Relaxed structures: Sr3MgN

In Sr3MgN, one N atom in 7 was replaced by F or P. All runs used one cell of 35 atoms, in which the atoms and the lattice relaxed.

Sr3MgN (R-3m), relaxed in r2SCAN:
{"group": "R-3m", "cell": {"a": 7.58, "c": 9.288}, "sites": [["Mg", "3a", 0, 0, 0], ["N", "3b", 0, 0, 0.5], ["Sr", "9e", 0, 0.5, 0]]}

Sr3MgN (R-3m), relaxed in PBEsol:
{"group": "R-3m", "cell": {"a": 7.483, "c": 9.177}, "sites": [["Mg", "3a", 0, 0, 0], ["N", "3b", 0, 0, 0.5], ["Sr", "9e", 0, 0.5, 0]]}

Sr3MgN (R-3m), relaxed in r2SCAN+D4:
{"group": "R-3m", "cell": {"a": 7.562, "c": 9.266}, "sites": [["Mg", "3a", 0, 0, 0], ["N", "3b", 0, 0, 0.5], ["Sr", "9e", 0, 0.5, 0]]}

F substituting for N in Sr3MgN (R-3m), 1 in 7, relaxed in r2SCAN:
{"group": "R-3", "cell": {"a": 20.126, "c": 9.317}, "sites": [["F", "3b", 0, 0, 0.5], ["Mg", "3a", 0, 0, 0], ["Mg", "18f", 0.0469, 0.2353, 0.6645], ["N", "18f", 0.0467, 0.2364, 0.1692], ["Sr", "9e", 0, 0.5, 0], ["Sr", "18f", 0.0222, 0.6189, 0.3332], ["Sr", "18f", 0.0246, 0.1264, 0.3221], ["Sr", "18f", 0.0724, 0.8566, 0.9998]]}

F substituting for N in Sr3MgN (R-3m), 1 in 7, relaxed in PBEsol:
{"group": "R-3", "cell": {"a": 19.866, "c": 9.203}, "sites": [["F", "3b", 0, 0, 0.5], ["Mg", "3a", 0, 0, 0], ["Mg", "18f", 0.047, 0.2358, 0.665], ["N", "18f", 0.0465, 0.2362, 0.1697], ["Sr", "9e", 0, 0.5, 0], ["Sr", "18f", 0.0225, 0.6191, 0.3335], ["Sr", "18f", 0.0246, 0.126, 0.3228], ["Sr", "18f", 0.0724, 0.8567, 0.9997]]}

F substituting for N in Sr3MgN (R-3m), 1 in 7, relaxed in r2SCAN+D4:
{"group": "R-3", "cell": {"a": 20.075, "c": 9.294}, "sites": [["F", "3b", 0, 0, 0.5], ["Mg", "3a", 0, 0, 0], ["Mg", "18f", 0.0469, 0.2354, 0.6646], ["N", "18f", 0.0467, 0.2364, 0.1692], ["Sr", "9e", 0, 0.5, 0], ["Sr", "18f", 0.0223, 0.6189, 0.3332], ["Sr", "18f", 0.0246, 0.1263, 0.3223], ["Sr", "18f", 0.0724, 0.8566, 0.9998]]}

P substituting for N in Sr3MgN (R-3m), 1 in 7, relaxed in r2SCAN:
{"group": "R-3", "cell": {"a": 20.363, "c": 9.423}, "sites": [["Mg", "3a", 0, 0, 0], ["Mg", "18f", 0.047, 0.2366, 0.6654], ["N", "18f", 0.0483, 0.2409, 0.1618], ["P", "3b", 0, 0, 0.5], ["Sr", "9e", 0, 0.5, 0], ["Sr", "18f", 0.0209, 0.6191, 0.3334], ["Sr", "18f", 0.0245, 0.129, 0.3182], ["Sr", "18f", 0.074, 0.8559, 0]]}

P substituting for N in Sr3MgN (R-3m), 1 in 7, relaxed in PBEsol:
{"group": "R-3", "cell": {"a": 20.1, "c": 9.311}, "sites": [["Mg", "3a", 0, 0, 0], ["Mg", "18f", 0.047, 0.2364, 0.6651], ["N", "18f", 0.0485, 0.2411, 0.1615], ["P", "3b", 0, 0, 0.5], ["Sr", "9e", 0, 0.5, 0], ["Sr", "18f", 0.0212, 0.6194, 0.3342], ["Sr", "18f", 0.0245, 0.1289, 0.318], ["Sr", "18f", 0.074, 0.8558, 0]]}

P substituting for N in Sr3MgN (R-3m), 1 in 7, relaxed in r2SCAN+D4:
{"group": "R-3", "cell": {"a": 20.314, "c": 9.401}, "sites": [["Mg", "3a", 0, 0, 0], ["Mg", "18f", 0.047, 0.2366, 0.6653], ["N", "18f", 0.0482, 0.2409, 0.1618], ["P", "3b", 0, 0, 0.5], ["Sr", "9e", 0, 0.5, 0], ["Sr", "18f", 0.021, 0.6192, 0.3336], ["Sr", "18f", 0.0245, 0.129, 0.3181], ["Sr", "18f", 0.074, 0.8559, 0.9999]]}
